Relaxed structures: In2Ge2O7

The amount of N in In2Ge2O7 was varied, by putting it in place of one O atom (site 2 of 3) in cells of 33, 22 and 11 atoms. In each cell the atoms and the lattice relaxed.

N substituting for O (site 2 of 3) in In2Ge2O7 (C2/m), 4.76% N, spin-polarized, relaxed in PBE (GPAW):
33
Lattice="-5.6445 0.0019 -4.8848 -4.4653 -4.5231 4.9376 -4.4511 4.4868 4.9176" pbc="T T T"
Ge -4.579 -0.037 -2.952
N -6.314 -0.559 -2.69
Ge -7.933 -0.048 -1.958
O -3.746 0.003 -1.364
O -8.186 -1.534 -0.963
O -8.047 1.479 -1.043
In -6.771 -2.778 0.047
In -6.686 2.791 -0.026
In -10.087 1.771 0.054
O -5.351 1.51 1.04
O -8.582 3.005 0.982
O -8.775 -3.044 1.074
O -5.43 -1.446 1.067
O -9.702 0.025 1.318
O -3.072 0.004 1.296
Ge -5.65 0.045 2.03
O -7.249 0.147 2.762
Ge -9.015 0.032 2.975
O -11.339 0 3.529
O -4.655 0.035 3.537
O -5.879 -3.005 3.889
O -9.194 -1.513 3.883
O -9.265 1.542 3.918
O -5.871 3.006 3.898
In -7.838 -2.8 4.916
In -4.488 -1.711 4.916
In -7.846 2.772 4.903
O -6.516 1.409 5.892
O -6.45 -1.521 5.973
O -10.741 0.003 6.248
Ge -6.711 -0.025 6.924
O -8.266 -0.101 7.757
Ge -10.029 -0.027 7.882

N substituting for O (site 2 of 3) in In2Ge2O7 (C2/m), 7.14% N, spin-polarized, relaxed in PBE (GPAW):
22
Lattice="6.6917 -0.0036 -0.0046 -2.2773 -4.4956 -4.9024 -2.2823 4.5148 -4.9179" pbc="T T T"
O -0.731 -0.021 -8.543
Ge -3.515 0.003 -7.756
Ge -0.201 0.025 -6.822
N 1.651 0.323 -6.789
O -2.392 -0.044 -6.32
O 3.074 -3.023 -5.973
O -0.461 1.613 -5.967
O 3.049 3.056 -5.981
O -0.294 -1.52 -5.888
In 1.075 -2.822 -4.879
In -2.258 -1.748 -4.887
In 4.36 1.747 -4.907
In 1.036 2.756 -4.943
O 2.478 -1.531 -3.903
O 2.458 1.557 -3.862
O -0.922 -3.046 -3.828
O -0.975 3.019 -3.815
O 4.548 0 -3.504
Ge 2.262 -0.002 -2.972
O 0.467 -0.004 -2.898
Ge 5.621 0.001 -2.049
O 2.844 -0.013 -1.279

N substituting for O (site 2 of 3) in In2Ge2O7 (C2/m), 14.3% N, spin-polarized, relaxed in PBE (GPAW):
11
Lattice="-1.1931 0 4.9284 3.3966 -4.5418 -0.0784 3.3966 4.5418 -0.0784" pbc="T T T"
In 3.408 -1.659 -0.075
In 3.408 1.785 -0.075
O 1.46 -1.454 0.925
O 1.343 1.497 0.96
O 3.725 0.073 1.267
Ge 1.08 0.014 1.909
N 2.812 4.04 2.389
Ge 4.544 0.014 2.87
O 1.898 0.073 3.512
O 4.281 1.497 3.819
O 4.164 -1.454 3.854
